Relaxed structures: Ba2Sc2O5

In Ba2Sc2O5, one O atom in 20 (site 2 of 3) was replaced by P, S or Se. All runs used one cell of 36 atoms, in which the atoms and the lattice relaxed.

Ba2Sc2O5 (Pbam), relaxed in HSE06:
{"group": "Pbam", "cell": {"a": 5.966, "b": 11.81, "c": 3.978}, "sites": [["Ba", "4g", 0.2368, 0.1255, 0], ["O", "2b", 0, 0, 0.5], ["O", "4g", 0.1929, 0.4019, 0], ["O", "4h", 0.0183, 0.742, 0.5], ["Sc", "4h", 0.2348, 0.867, 0.5]]}

Ba2Sc2O5 (Pbam), relaxed in PBEsol:
{"group": "Pbam", "cell": {"a": 5.924, "b": 11.726, "c": 3.958}, "sites": [["Ba", "4g", 0.2345, 0.1263, 0], ["O", "2b", 0, 0, 0.5], ["O", "4g", 0.1889, 0.4029, 0], ["O", "4h", 0.0216, 0.7419, 0.5], ["Sc", "4h", 0.2381, 0.868, 0.5]]}

Ba2Sc2O5 (Pbam), relaxed in r2SCAN+D3(BJ)-ATM:
{"group": "Pbam", "cell": {"a": 5.948, "b": 11.769, "c": 3.988}, "sites": [["Ba", "4g", 0.2333, 0.1267, 0], ["O", "2b", 0, 0, 0.5], ["O", "4g", 0.1918, 0.4016, 0], ["O", "4h", 0.0215, 0.7417, 0.5], ["Sc", "4h", 0.2377, 0.8678, 0.5]]}

P substituting for O (site 2 of 3) in Ba2Sc2O5 (Pbam), 1 in 20, spin-polarized, relaxed in HSE06:
36
Lattice="-5.9872 0.0382 -4.1345 5.9872 -0.0382 -4.1345 0.0757 -11.808 0" pbc="T T T"
O -2.816 -6.013 -6.294
Sc -1.308 -10.245 -6.201
Sc -1.586 -4.311 -6.215
O 0.155 -3.071 -6.159
O -2.87 -2.791 -6.156
Sc 1.395 -1.566 -6.172
O 0.017 -0.028 -6.151
O 2.938 -9.11 -6.071
O -0.01 -8.793 -6.113
Sc 1.696 -7.587 -5.966
O 4.418 -10.659 -4.134
O -1.748 -10.628 -4.134
Ba 1.464 -10.466 -4.134
Ba -4.495 -10.32 -4.134
Ba 4.326 -7.443 -4.134
Ba -1.54 -7.328 -4.134
O 1.19 -7.002 -4.134
P -4.847 -6.857 -4.134
O -1.264 -4.642 -4.134
Ba 1.602 -4.368 -4.134
O 4.634 -4.444 -4.134
Ba -4.377 -4.01 -4.134
Ba 4.59 -1.551 -4.134
Ba -1.416 -1.494 -4.134
O -4.281 -1.218 -4.134
O 1.82 -1.24 -4.134
Sc 1.696 -7.587 -2.303
O 2.938 -9.11 -2.198
O -0.01 -8.793 -2.156
Sc -1.308 -10.245 -2.068
Sc -1.586 -4.311 -2.054
O 0.155 -3.071 -2.11
O -2.87 -2.791 -2.113
Sc 1.395 -1.566 -2.097
O 0.017 -0.028 -2.118
O -2.816 -6.013 -1.975

P substituting for O (site 2 of 3) in Ba2Sc2O5 (Pbam), 1 in 20, spin-polarized, relaxed in PBEsol:
36
Lattice="-5.938 0.0364 -4.1023 5.938 -0.0364 -4.1023 0.072 -11.7269 0" pbc="T T T"
Sc -1.327 -10.191 -6.151
Sc -1.544 -4.297 -6.165
O -0.049 -8.723 -6.081
O 3.122 -6 -6.065
O 0.179 -3.044 -6.112
O -2.814 -2.774 -6.117
Sc 1.415 -1.54 -6.127
O 0.018 -0.025 -6.111
O 2.881 -9.049 -6.035
Sc 1.651 -7.518 -5.92
O -1.754 -10.566 -4.102
O 4.334 -10.598 -4.102
Ba 1.441 -10.384 -4.102
Ba -4.474 -10.234 -4.102
Ba 4.281 -7.417 -4.102
Ba -1.552 -7.296 -4.102
O 1.122 -6.925 -4.102
P -4.825 -6.804 -4.102
O -1.227 -4.625 -4.102
O 4.639 -4.447 -4.102
Ba 1.605 -4.332 -4.102
Ba -4.318 -3.992 -4.102
Ba -1.382 -1.495 -4.102
Ba 4.572 -1.547 -4.102
O -4.203 -1.197 -4.102
O 1.838 -1.214 -4.102
Sc 1.651 -7.518 -2.284
O 2.881 -9.049 -2.17
Sc -1.327 -10.191 -2.053
O -0.049 -8.723 -2.124
O 3.122 -6 -2.139
O 0.179 -3.044 -2.093
O -2.814 -2.774 -2.088
Sc 1.415 -1.54 -2.078
O 0.018 -0.025 -2.094
Sc -1.544 -4.297 -2.04

P substituting for O (site 2 of 3) in Ba2Sc2O5 (Pbam), 1 in 20, spin-polarized, relaxed in r2SCAN:
36
Lattice="-5.9892 0.0311 -4.143 5.9892 -0.0311 -4.143 0.0617 -11.8112 0" pbc="T T T"
Sc -1.333 -10.258 -6.211
Sc -1.571 -4.321 -6.232
O 0.168 -3.068 -6.179
O -2.85 -2.793 -6.175
Sc 1.412 -1.561 -6.188
O 0.019 -0.026 -6.175
O 2.913 -9.104 -6.104
O -0.04 -8.795 -6.132
O 3.142 -6.035 -6.129
Sc 1.669 -7.575 -5.989
O -1.754 -10.628 -4.143
O 4.382 -10.643 -4.143
Ba 1.442 -10.454 -4.143
Ba -4.522 -10.325 -4.143
Ba 4.292 -7.473 -4.143
Ba -1.561 -7.351 -4.143
O 1.17 -7.014 -4.143
P -4.893 -6.853 -4.143
O -1.262 -4.643 -4.143
Ba 1.619 -4.366 -4.143
O 4.628 -4.447 -4.143
Ba -4.332 -4.026 -4.143
Ba 4.606 -1.554 -4.143
Ba -1.391 -1.508 -4.143
O -4.261 -1.221 -4.143
O 1.82 -1.242 -4.143
Sc 1.669 -7.575 -2.297
O 2.913 -9.104 -2.182
O -0.04 -8.795 -2.154
O 3.142 -6.035 -2.157
Sc -1.333 -10.258 -2.075
Sc -1.571 -4.321 -2.054
O 0.168 -3.068 -2.107
O -2.85 -2.793 -2.111
Sc 1.412 -1.561 -2.098
O 0.019 -0.026 -2.112

P substituting for O (site 2 of 3) in Ba2Sc2O5 (Pbam), 1 in 20, spin-polarized, relaxed in r2SCAN+D3(BJ)-ATM:
36
Lattice="-5.9676 0.0265 -4.1329 5.9676 -0.0265 -4.1329 0.0526 -11.765 0" pbc="T T T"
Sc -1.347 -10.224 -6.195
Sc -1.552 -4.313 -6.219
O 0.18 -3.061 -6.168
O -2.824 -2.779 -6.16
Sc 1.419 -1.551 -6.175
O 0.019 -0.025 -6.163
O 2.881 -9.069 -6.1
O -0.063 -8.754 -6.124
O 3.117 -6.006 -6.121
Sc 1.643 -7.537 -5.98
O -1.757 -10.59 -4.133
O 4.341 -10.597 -4.133
Ba 1.422 -10.406 -4.133
Ba -4.52 -10.283 -4.133
Ba 4.255 -7.456 -4.133
Ba -1.573 -7.331 -4.133
O 1.151 -6.986 -4.133
P -4.908 -6.813 -4.133
O -1.249 -4.631 -4.133
O 4.607 -4.432 -4.133
Ba 1.622 -4.347 -4.133
Ba -4.289 -4.017 -4.133
Ba -1.374 -1.508 -4.133
Ba 4.598 -1.55 -4.133
O -4.232 -1.214 -4.133
O 1.819 -1.233 -4.133
Sc 1.643 -7.537 -2.286
O 2.881 -9.069 -2.166
Sc -1.347 -10.224 -2.071
O -0.063 -8.754 -2.142
O 3.117 -6.006 -2.145
O 0.18 -3.061 -2.098
O -2.824 -2.779 -2.106
Sc 1.419 -1.551 -2.091
O 0.019 -0.025 -2.103
Sc -1.552 -4.313 -2.046

S substituting for O (site 2 of 3) in Ba2Sc2O5 (Pbam), 1 in 20, relaxed in HSE06:
36
Lattice="-5.9752 0.0153 -4.1389 5.9752 -0.0153 -4.1389 0.0304 -11.7514 0" pbc="T T T"
Sc -1.359 -10.193 -6.19
Sc -1.582 -4.299 -6.23
O 0.166 -3.074 -6.159
O -2.849 -2.778 -6.184
Sc 1.395 -1.561 -6.182
O 0.008 -0.023 -6.162
O 2.871 -9.033 -6.091
O -0.078 -8.734 -6.053
O 3.122 -5.974 -6.075
Sc 1.642 -7.519 -5.981
O -1.82 -10.595 -4.139
O 4.374 -10.551 -4.139
Ba 1.407 -10.392 -4.139
Ba -4.56 -10.287 -4.139
Ba 4.307 -7.409 -4.139
Ba -1.599 -7.294 -4.139
O 1.152 -6.956 -4.139
S -4.827 -6.941 -4.139
O -1.288 -4.633 -4.139
O 4.715 -4.456 -4.139
Ba 1.611 -4.339 -4.139
Ba -4.356 -4.085 -4.139
Ba -1.416 -1.503 -4.139
Ba 4.59 -1.511 -4.139
O -4.278 -1.237 -4.139
O 1.811 -1.223 -4.139
Sc 1.642 -7.519 -2.297
O 2.871 -9.033 -2.187
O -0.078 -8.734 -2.225
O 3.122 -5.974 -2.203
Sc -1.359 -10.193 -2.088
O 0.166 -3.074 -2.119
O -2.849 -2.778 -2.094
Sc 1.395 -1.561 -2.096
O 0.008 -0.023 -2.116
Sc -1.582 -4.299 -2.048

S substituting for O (site 2 of 3) in Ba2Sc2O5 (Pbam), 1 in 20, relaxed in PBEsol:
36
Lattice="-5.9292 0.0145 -4.1079 5.9292 -0.0145 -4.1079 0.0287 -11.6715 0" pbc="T T T"
Sc -1.544 -4.287 -6.183
Sc -1.375 -10.139 -6.143
O 2.82 -8.971 -6.052
O 0.187 -3.046 -6.115
O -2.798 -2.764 -6.145
Sc 1.413 -1.535 -6.139
O 0.01 -0.02 -6.121
O -0.111 -8.668 -6.019
O 3.08 -5.926 -6.031
Sc 1.603 -7.451 -5.937
O -1.828 -10.533 -4.108
O 4.297 -10.494 -4.108
Ba 1.386 -10.313 -4.108
Ba -4.539 -10.204 -4.108
Ba 4.259 -7.377 -4.108
Ba -1.608 -7.262 -4.108
S -4.811 -6.888 -4.108
O 1.091 -6.883 -4.108
O -1.249 -4.614 -4.108
O 4.724 -4.46 -4.108
Ba 1.612 -4.3 -4.108
Ba -4.299 -4.062 -4.108
Ba -1.384 -1.504 -4.108
Ba 4.572 -1.508 -4.108
O -4.204 -1.215 -4.108
O 1.828 -1.198 -4.108
Sc 1.603 -7.451 -2.279
O 2.82 -8.971 -2.164
O -0.111 -8.668 -2.197
O 3.08 -5.926 -2.185
Sc -1.375 -10.139 -2.073
O 0.187 -3.046 -2.101
O -2.798 -2.764 -2.071
Sc 1.413 -1.535 -2.077
O 0.01 -0.02 -2.095
Sc -1.544 -4.287 -2.033

S substituting for O (site 2 of 3) in Ba2Sc2O5 (Pbam), 1 in 20, relaxed in r2SCAN:
36
Lattice="-5.9799 0.0114 -4.1471 5.9799 -0.0114 -4.1471 0.0227 -11.7619 0" pbc="T T T"
Sc -1.377 -10.21 -6.201
Sc -1.572 -4.312 -6.245
O 0.172 -3.068 -6.178
O -2.838 -2.787 -6.201
Sc 1.409 -1.556 -6.198
O 0.01 -0.021 -6.182
O 2.856 -9.032 -6.117
O -0.098 -8.743 -6.072
O 3.104 -5.967 -6.094
Sc 1.625 -7.514 -6
O -1.824 -10.6 -4.147
O 4.347 -10.551 -4.147
Ba 1.394 -10.39 -4.147
Ba -4.58 -10.294 -4.147
Ba 4.285 -7.434 -4.147
Ba -1.614 -7.32 -4.147
O 1.138 -6.971 -4.147
S -4.859 -6.945 -4.147
O -1.277 -4.637 -4.147
O 4.721 -4.468 -4.147
Ba 1.623 -4.336 -4.147
Ba -4.329 -4.098 -4.147
Ba -1.396 -1.515 -4.147
Ba 4.606 -1.518 -4.147
O -4.262 -1.238 -4.147
O 1.813 -1.227 -4.147
Sc 1.625 -7.514 -2.294
O 2.856 -9.032 -2.177
O -0.098 -8.743 -2.222
O 3.104 -5.967 -2.201
Sc -1.377 -10.21 -2.093
O 0.172 -3.068 -2.116
O -2.838 -2.787 -2.094
Sc 1.409 -1.556 -2.096
O 0.01 -0.021 -2.113
Sc -1.572 -4.312 -2.049

S substituting for O (site 2 of 3) in Ba2Sc2O5 (Pbam), 1 in 20, relaxed in r2SCAN+D3(BJ)-ATM:
36
Lattice="-5.9583 0.0097 -4.1357 5.9583 -0.0097 -4.1357 0.0194 -11.7214 0" pbc="T T T"
Sc -1.385 -10.18 -6.184
Sc -1.555 -4.303 -6.228
O 0.182 -3.061 -6.163
O -2.816 -2.775 -6.185
Sc 1.415 -1.547 -6.183
O 0.01 -0.02 -6.167
O 2.832 -9.003 -6.107
O -0.112 -8.709 -6.06
O 3.085 -5.943 -6.082
Sc 1.606 -7.483 -5.986
O -1.824 -10.567 -4.136
O 4.312 -10.517 -4.136
Ba -4.573 -10.255 -4.136
Ba 1.382 -10.349 -4.136
Ba 4.257 -7.414 -4.136
Ba -1.62 -7.301 -4.136
S -4.858 -6.915 -4.136
O 1.121 -6.942 -4.136
O -1.264 -4.625 -4.136
O 4.71 -4.462 -4.136
Ba 1.624 -4.318 -4.136
Ba -4.299 -4.086 -4.136
Ba -1.382 -1.513 -4.136
Ba 4.596 -1.515 -4.136
O -4.234 -1.228 -4.136
O 1.812 -1.218 -4.136
Sc 1.606 -7.483 -2.286
O 2.832 -9.003 -2.165
O -0.112 -8.709 -2.211
O 3.085 -5.943 -2.19
Sc -1.385 -10.18 -2.088
O 0.182 -3.061 -2.108
O -2.816 -2.775 -2.086
Sc 1.415 -1.547 -2.089
O 0.01 -0.02 -2.104
Sc -1.555 -4.303 -2.043

Se substituting for O (site 2 of 3) in Ba2Sc2O5 (Pbam), 1 in 20, relaxed in HSE06:
36
Lattice="-5.989 0.0159 -4.1651 5.989 -0.0159 -4.1651 0.0316 -11.7838 0" pbc="T T T"
Sc -1.589 -4.308 -6.28
Sc -1.351 -10.228 -6.218
O 0.168 -3.081 -6.183
O -2.862 -2.778 -6.207
Sc 1.39 -1.564 -6.209
O 0.006 -0.03 -6.19
O 2.876 -9.088 -6.123
O -0.062 -8.779 -6.061
O 3.171 -6.024 -6.082
Sc 1.657 -7.566 -5.99
O -1.817 -10.635 -4.165
O 4.431 -10.55 -4.165
Ba 1.397 -10.44 -4.165
Ba -4.57 -10.337 -4.165
Ba 4.267 -7.513 -4.165
Ba -1.585 -7.289 -4.165
O 1.164 -6.977 -4.165
Se -4.88 -6.876 -4.165
O -1.325 -4.63 -4.165
Ba 1.631 -4.355 -4.165
O 4.657 -4.348 -4.165
Ba -4.33 -3.992 -4.165
Ba -1.415 -1.515 -4.165
Ba 4.596 -1.524 -4.165
O -4.315 -1.236 -4.165
O 1.813 -1.232 -4.165
O -0.062 -8.779 -2.269
Sc 1.657 -7.566 -2.341
O 2.876 -9.088 -2.207
O 3.171 -6.024 -2.248
Sc -1.351 -10.228 -2.112
O 0.168 -3.081 -2.147
O -2.862 -2.778 -2.123
Sc 1.39 -1.564 -2.121
O 0.006 -0.03 -2.14
Sc -1.589 -4.308 -2.05

Se substituting for O (site 2 of 3) in Ba2Sc2O5 (Pbam), 1 in 20, relaxed in PBEsol:
36
Lattice="-5.9393 0.0125 -4.1321 5.9393 -0.0125 -4.1321 0.0249 -11.7055 0" pbc="T T T"
Sc -1.374 -10.178 -6.167
Sc -1.546 -4.298 -6.231
O -2.804 -2.764 -6.164
Sc 1.411 -1.537 -6.164
O 2.814 -9.027 -6.091
O 0.194 -3.053 -6.134
O 0.009 -0.027 -6.147
O -0.103 -8.713 -6.027
O 3.122 -5.977 -6.035
Sc 1.609 -7.497 -5.947
O -1.828 -10.58 -4.132
O 4.337 -10.489 -4.132
Ba 1.374 -10.361 -4.132
Ba -4.551 -10.257 -4.132
Ba 4.204 -7.495 -4.132
Ba -1.6 -7.26 -4.132
O 1.097 -6.908 -4.132
Se -4.881 -6.812 -4.132
O -1.284 -4.617 -4.132
Ba 1.633 -4.32 -4.132
O 4.663 -4.338 -4.132
Ba -4.26 -3.968 -4.132
Ba -1.377 -1.517 -4.132
Ba 4.577 -1.522 -4.132
O -4.237 -1.215 -4.132
O 1.833 -1.205 -4.132
Sc 1.609 -7.497 -2.317
O 2.814 -9.027 -2.173
O -0.103 -8.713 -2.237
O 3.122 -5.977 -2.229
Sc -1.374 -10.178 -2.097
O 0.194 -3.053 -2.13
O -2.804 -2.764 -2.101
Sc 1.411 -1.537 -2.1
O 0.009 -0.027 -2.117
Sc -1.546 -4.298 -2.033

Se substituting for O (site 2 of 3) in Ba2Sc2O5 (Pbam), 1 in 20, relaxed in r2SCAN:
36
Lattice="-5.9918 0.0092 -4.1702 5.9918 -0.0092 -4.1702 0.0183 -11.7939 0" pbc="T T T"
Sc -1.575 -4.322 -6.293
Sc -1.376 -10.247 -6.224
O 2.853 -9.083 -6.153
O 0.177 -3.076 -6.202
O -2.845 -2.785 -6.221
Sc 1.406 -1.559 -6.222
O 0.009 -0.027 -6.208
O -0.089 -8.788 -6.078
O 3.144 -6.012 -6.1
Sc 1.631 -7.558 -6.008
O -1.825 -10.642 -4.17
O 4.384 -10.552 -4.17
Ba 1.384 -10.437 -4.17
Ba -4.594 -10.345 -4.17
Ba 4.232 -7.533 -4.17
Ba -1.607 -7.318 -4.17
O 1.144 -6.994 -4.17
Se -4.929 -6.875 -4.17
O -1.309 -4.638 -4.17
Ba 1.638 -4.352 -4.17
O 4.662 -4.366 -4.17
Ba -4.29 -4.01 -4.17
Ba -1.391 -1.528 -4.17
Ba 4.611 -1.528 -4.17
O -4.292 -1.237 -4.17
O 1.812 -1.236 -4.17
O -0.089 -8.788 -2.262
Sc 1.631 -7.558 -2.332
O 2.853 -9.083 -2.188
O 3.144 -6.012 -2.24
Sc -1.376 -10.247 -2.116
O 0.177 -3.076 -2.139
O -2.845 -2.785 -2.119
Sc 1.406 -1.559 -2.118
O 0.009 -0.027 -2.133
Sc -1.575 -4.322 -2.048

Se substituting for O (site 2 of 3) in Ba2Sc2O5 (Pbam), 1 in 20, relaxed in r2SCAN+D3(BJ)-ATM:
36
Lattice="-5.9708 0.0049 -4.1586 5.9708 -0.0049 -4.1586 0.01 -11.751 0" pbc="T T T"
Sc -1.557 -4.314 -6.277
Sc -1.389 -10.216 -6.207
O 0.189 -3.069 -6.189
O -2.82 -2.772 -6.205
Sc 1.414 -1.549 -6.208
O 0.01 -0.026 -6.194
O 2.823 -9.05 -6.146
O -0.11 -8.751 -6.068
O 3.12 -5.985 -6.09
Sc 1.607 -7.523 -5.997
O -1.829 -10.608 -4.159
O 4.34 -10.514 -4.159
Ba 1.368 -10.394 -4.159
Ba -4.591 -10.304 -4.159
Ba 4.195 -7.514 -4.159
Ba -1.618 -7.3 -4.159
O 1.124 -6.967 -4.159
Se -4.943 -6.837 -4.159
O -1.295 -4.626 -4.159
O 4.645 -4.357 -4.159
Ba 1.639 -4.334 -4.159
Ba -4.249 -4 -4.159
Ba -1.373 -1.526 -4.159
Ba 4.603 -1.523 -4.159
O -4.263 -1.229 -4.159
O 1.811 -1.227 -4.159
Sc 1.607 -7.523 -2.321
O 2.823 -9.05 -2.171
O -0.11 -8.751 -2.249
O 3.12 -5.985 -2.227
Sc -1.389 -10.216 -2.11
O 0.189 -3.069 -2.128
O -2.82 -2.772 -2.112
Sc 1.414 -1.549 -2.11
O 0.01 -0.026 -2.123
Sc -1.557 -4.314 -2.04
